Relaxed structures: Sb2Se3

One point defect at a time was put into Sb2Se3: Se vacancy (3-fold site); Se-on-Sb antisite (5-fold site). The perfect cell has 40 atoms. Its lattice was held, and the atoms relaxed.

A neutral Se vacancy (3-fold site) in Sb2Se3 (Pnma), 40-atom cell, relaxed in PBE+D3(BJ) (VASP):
39
Lattice="0 -7.9753 0 11.6772 0 0 0 3.9876 11.3243" pbc="T T T"
Sb 1.621 -5.055 0.501
Sb 1.621 -0.926 0.501
Se 7.338 -4.981 0.626
Se 7.338 -1 0.626
Se 10.901 -4.986 1.542
Se 10.901 -0.996 1.542
Sb 6.102 -6.978 2.001
Sb 6.064 -2.991 1.997
Se 2.493 -2.991 2.196
Sb 0.59 0.997 3.206
Se 8.354 -2.991 3.469
Se 8.371 0.997 3.466
Sb 0.289 -2.991 3.757
Se 5.178 -4.985 4.197
Se 5.178 -0.997 4.197
Se 1.578 -5.009 4.977
Se 1.578 -0.972 4.977
Sb 7.59 -4.986 5.275
Sb 7.59 -0.996 5.275
Sb 4.038 -2.991 6.122
Se 10.245 0.997 6.148
Sb 4.064 0.997 6.195
Se 10.224 -2.991 6.251
Se 6.468 -2.991 7.215
Se 6.483 0.997 7.25
Sb 11.533 -5.03 7.459
Sb 11.533 -0.952 7.459
Se 3.281 -4.974 7.952
Se 3.281 -1.008 7.952
Se 9.208 -0.979 9.013
Se 9.208 2.973 9.013
Sb 5.561 -1.016 9.469
Sb 5.561 3.01 9.469
Se 0.626 -2.991 9.841
Se 0.736 0.997 9.881
Se 4.254 -2.991 10.828
Sb 9.856 -2.991 10.834
Se 4.298 0.997 10.778
Sb 9.888 0.997 10.773

A neutral Se-on-Sb antisite (5-fold site) in Sb2Se3 (Pnma), 40-atom cell, relaxed in PBE+D3(BJ) (VASP):
40
Lattice="0 -7.9753 0 11.6772 0 0 0 3.9876 11.3243" pbc="T T T"
Sb 1.706 -0.997 0.336
Se 7.373 -4.985 0.583
Se 7.356 -0.997 0.563
Se 1.723 -4.985 1.084
Se 10.982 -0.997 1.428
Se 11.062 -4.985 1.541
Sb 6.065 -6.975 1.898
Sb 6.065 -2.994 1.898
Se 2.502 -7.16 2.284
Se 2.502 -2.809 2.284
Se 8.374 -2.986 3.382
Se 8.374 0.992 3.382
Sb 0.132 -2.968 3.846
Sb 0.132 0.974 3.846
Se 5.196 -4.985 4.112
Se 5.206 -0.997 4.124
Se 1.525 -4.985 4.98
Se 1.525 -0.997 5.066
Sb 7.623 -4.985 5.171
Sb 7.632 -0.997 5.219
Sb 4.094 -2.987 6.089
Sb 4.094 0.993 6.089
Se 10.189 -3.017 6.257
Se 10.189 1.023 6.257
Se 6.506 -2.989 7.144
Se 6.506 0.995 7.144
Sb 11.429 -0.997 7.591
Sb 11.575 -4.985 7.724
Se 3.319 -4.985 7.884
Se 3.322 -0.997 7.885
Se 9.123 -0.997 9.023
Se 9.173 2.991 9.023
Sb 5.609 -0.997 9.373
Sb 5.605 2.991 9.432
Se 0.65 -2.956 9.755
Se 0.65 0.962 9.755
Se 4.313 -2.985 10.714
Se 4.313 0.991 10.714
Sb 9.917 -3.006 10.805
Sb 9.917 1.012 10.805
